Relaxed structures: BeTe

Films of BeTe with (11-20) faces were cut to different thicknesses. Each has the bulk's composition, and bare surfaces. The in-plane lattice was held at the bulk's, and all atoms relaxed.

The (11-20) surface of BeTe (P63mc), 4.0 Å film, relaxed in PBE (GPAW):
8
Lattice="6.5861 0 0 0 6.911 0 0 0 14.9951" pbc="T T F"
Te 4.242 1.112 6.36
Te 0.949 5.799 6.36
Be 6.46 0.848 7.16
Be 3.167 6.063 7.16
Be 3.167 2.608 7.835
Be 6.46 4.303 7.835
Te 0.949 2.344 8.635
Te 4.242 4.567 8.635

The (11-20) surface of BeTe (P63mc), 8.0 Å film, relaxed in PBE (GPAW):
16
Lattice="6.5861 0 0 0 6.911 0 0 0 18.9852" pbc="T T F"
Te 4.161 1.215 6.357
Te 0.868 5.696 6.357
Be 6.404 0.806 6.99
Be 3.111 6.105 6.99
Be 3.364 2.26 8.419
Be 0.071 4.651 8.419
Te 0.89 2.319 8.504
Te 4.183 4.592 8.504
Te 4.183 1.136 10.481
Te 0.89 5.775 10.481
Be 0.071 1.195 10.566
Be 3.364 5.716 10.566
Be 3.111 2.649 11.995
Be 6.404 4.262 11.995
Te 0.868 2.241 12.629
Te 4.161 4.67 12.629

The (11-20) surface of BeTe (P63mc), 12.0 Å film, relaxed in PBE (GPAW):
24
Lattice="6.5861 0 0 0 6.911 0 0 0 22.9753" pbc="T T F"
Te 4.139 1.218 6.364
Te 0.846 5.693 6.364
Be 6.382 0.804 6.988
Be 3.089 6.107 6.988
Be 3.341 2.264 8.43
Be 0.048 4.647 8.43
Te 0.872 2.323 8.492
Te 4.165 4.588 8.492
Be 0.04 1.159 10.505
Te 4.161 1.152 10.474
Te 0.868 5.759 10.474
Be 3.333 5.752 10.505
Te 0.868 2.304 12.501
Be 3.333 2.297 12.47
Be 0.04 4.614 12.47
Te 4.161 4.607 12.501
Te 4.165 1.133 14.483
Be 0.048 1.192 14.546
Be 3.341 5.719 14.546
Te 0.872 5.779 14.483
Be 3.089 2.652 15.987
Be 6.382 4.259 15.987
Te 0.846 2.238 16.611
Te 4.139 4.673 16.611

The (11-20) surface of BeTe (P63mc), 16.0 Å film, relaxed in PBE (GPAW):
32
Lattice="6.5861 0 0 0 6.911 0 0 0 26.9654" pbc="T T F"
Te 4.129 1.219 6.363
Te 0.836 5.692 6.363
Be 6.372 0.803 6.986
Be 3.079 6.108 6.986
Be 3.332 2.264 8.429
Be 0.039 4.647 8.429
Te 0.861 2.322 8.489
Te 4.155 4.589 8.489
Be 0.028 1.156 10.499
Te 4.151 1.154 10.476
Te 0.857 5.757 10.476
Be 3.321 5.756 10.499
Te 0.859 2.306 12.49
Be 3.32 2.301 12.477
Be 0.027 4.61 12.477
Te 4.152 4.605 12.49
Te 4.152 1.149 14.475
Be 0.027 1.155 14.488
Te 0.859 5.762 14.475
Be 3.32 5.756 14.488
Te 0.857 2.302 16.489
Be 3.321 2.3 16.467
Be 0.028 4.611 16.467
Te 4.151 4.609 16.489
Te 4.155 1.133 18.476
Be 0.039 1.192 18.536
Be 3.332 5.719 18.536
Te 0.861 5.778 18.476
Be 3.079 2.652 19.98
Be 6.372 4.259 19.98
Te 0.836 2.237 20.603
Te 4.129 4.674 20.603
